Relaxed structures: NbRh5

Biaxial strain was applied to NbRh5 in the (010) plane. Positive strain is tensile. The atoms and the rest of the lattice relaxed, so that the only stress is the imposed one.

NbRh5 (Cmmm), relaxed in PBEsol (VASP):
{"group": "Cmmm", "cell": {"a": 3.829, "b": 11.448, "c": 3.836}, "sites": [["Nb", "2a", 0, 0, 0], ["Rh", "2c", 0, 0.5, 0.5], ["Rh", "4i", 0, 0.3366, 0], ["Rh", "4j", 0, 0.1683, 0.5]]}

NbRh5 (Cmmm), -0.8% biaxial strain in the (010) plane, relaxed in r2SCAN (VASP):
{"group": "Cmmm", "cell": {"a": 3.823, "b": 11.604, "c": 3.835}, "sites": [["Nb", "2a", 0, 0, 0], ["Rh", "2c", 0, 0.5, 0.5], ["Rh", "4i", 0, 0.3373, 0], ["Rh", "4j", 0, 0.1685, 0.5]]}

NbRh5 (Cmmm), -0.8% biaxial strain in the (010) plane, relaxed in PBEsol (VASP):
{"group": "Cmmm", "cell": {"a": 3.798, "b": 11.535, "c": 3.805}, "sites": [["Nb", "2a", 0, 0, 0], ["Rh", "2c", 0, 0.5, 0.5], ["Rh", "4i", 0, 0.3367, 0], ["Rh", "4j", 0, 0.1686, 0.5]]}

NbRh5 (Cmmm), -1.6% biaxial strain in the (010) plane, relaxed in r2SCAN (VASP):
{"group": "Cmmm", "cell": {"a": 3.792, "b": 11.694, "c": 3.804}, "sites": [["Nb", "2a", 0, 0, 0], ["Rh", "2c", 0, 0.5, 0.5], ["Rh", "4i", 0, 0.3374, 0], ["Rh", "4j", 0, 0.1689, 0.5]]}

NbRh5 (Cmmm), -1.6% biaxial strain in the (010) plane, relaxed in PBEsol (VASP):
{"group": "Cmmm", "cell": {"a": 3.767, "b": 11.623, "c": 3.774}, "sites": [["Nb", "2a", 0, 0, 0], ["Rh", "2c", 0, 0.5, 0.5], ["Rh", "4i", 0, 0.3368, 0], ["Rh", "4j", 0, 0.169, 0.5]]}

NbRh5 (Cmmm), -2.4% biaxial strain in the (010) plane, relaxed in r2SCAN (VASP):
{"group": "Cmmm", "cell": {"a": 3.761, "b": 11.788, "c": 3.773}, "sites": [["Nb", "2a", 0, 0, 0], ["Rh", "2c", 0, 0.5, 0.5], ["Rh", "4i", 0, 0.3375, 0], ["Rh", "4j", 0, 0.1694, 0.5]]}

NbRh5 (Cmmm), -2.4% biaxial strain in the (010) plane, relaxed in PBEsol (VASP):
{"group": "Cmmm", "cell": {"a": 3.737, "b": 11.714, "c": 3.744}, "sites": [["Nb", "2a", 0, 0, 0], ["Rh", "2c", 0, 0.5, 0.5], ["Rh", "4i", 0, 0.3369, 0], ["Rh", "4j", 0, 0.1694, 0.5]]}

NbRh5 (Cmmm), -2.4% biaxial strain in the (010) plane, other dimensions held, relaxed in r2SCAN (VASP):
{"group": "Cmmm", "cell": {"a": 3.761, "b": 11.517, "c": 3.773}, "sites": [["Nb", "2a", 0, 0, 0], ["Rh", "2c", 0, 0.5, 0.5], ["Rh", "4i", 0, 0.3368, 0], ["Rh", "4j", 0, 0.1687, 0.5]]}

NbRh5 (Cmmm), -2.4% biaxial strain in the (010) plane, other dimensions held, relaxed in PBEsol (VASP):
{"group": "Cmmm", "cell": {"a": 3.737, "b": 11.449, "c": 3.744}, "sites": [["Nb", "2a", 0, 0, 0], ["Rh", "2c", 0, 0.5, 0.5], ["Rh", "4i", 0, 0.3363, 0], ["Rh", "4j", 0, 0.1688, 0.5]]}
